Computed properties of CsRbS2 (Pmc21)

This crystal was modelled from CsTe (Pbam) by replacing 50% of the Cs by Rb in an ordered pattern, then replacing Te by S.

How was it computed?
Structure relaxed by r2SCAN in our DFT code. Also run on that structure: the hybrid HSE06 (our DFT code). Relaxed separately: PBEsol (our DFT code) and the machine-learned potential PET-OMAD-S+D3(BJ).

Computing times, on virtual CPUs of a shared AMD EPYC server
Method | k-points | One run
r2SCAN (our DFT code) | 5×3×6 | 81 s on 1 CPU
PBEsol (our DFT code) | 5×3×6 | 47 s on 1 CPU
MGGAC (VASP) | 5×3×6 | not given
DD-RSH-CAM (VASP) | 3×2×3 | not given
HSE06 (our DFT code) | 3×2×3 | 56 s on 1 CPU
PET-OMAD-S+D3(BJ) | n/a | under 1 s on 1 CPU
One run is the wall time to compute the 8-atom cell from scratch, at fixed geometry with those k-points, plus any analysis of its bands, orbitals and charges, which differs between methods. One run of DD-RSH-CAM (VASP) leaves out the run for its permittivity.

The formation energy's elemental references include the S8 molecule.

Where are the atoms?
data_CsRbS2
_symmetry_space_group_name_H-M 'Pmc21'
_symmetry_Int_Tables_number 26
_cell_length_a 4.435
_cell_length_b 5.782
_cell_length_c 10.296
_cell_angle_alpha 90
_cell_angle_beta 90
_cell_angle_gamma 90
loop_
_atom_site_label
_atom_site_fract_x
_atom_site_fract_y
_atom_site_fract_z
S1 0.5 0.1132 0.9184
S2 0.5 0.3407 0.0818
Rb1 0 0.0626 0.6396
Cs1 0 0.4346 0.3601

What does the calculation predict?
Property | r2SCAN | HSE06 | PBEsol | PET-OMAD-S+D3(BJ)
Band gap (eV) | 2.15 | 2.87 | 1.74 | n/a
Formation energy (eV/atom) | −1.108 | n/a | −0.946 | −1.125
Volume per atom (Å³) | 33.00 | n/a | 31.35 | 28.71
Mean static permittivity | 7.5 | n/a | 8.4 | n/a
Bulk modulus (GPa) | n/a | n/a | n/a | 22
Harmonic-mean electron mass (m_e) | 1.357 | n/a | 0.971 | n/a

In r2SCAN the gap is indirect; the valence edge is mainly S p. The hybrid DD-RSH-CAM in the program VASP disagrees on the band gap, giving 4.10 eV.

What is known of its stability?
At 0 K, r2SCAN finds no imaginary vibration at the zone centre, though PBEsol finds almost no stiffness against one strain.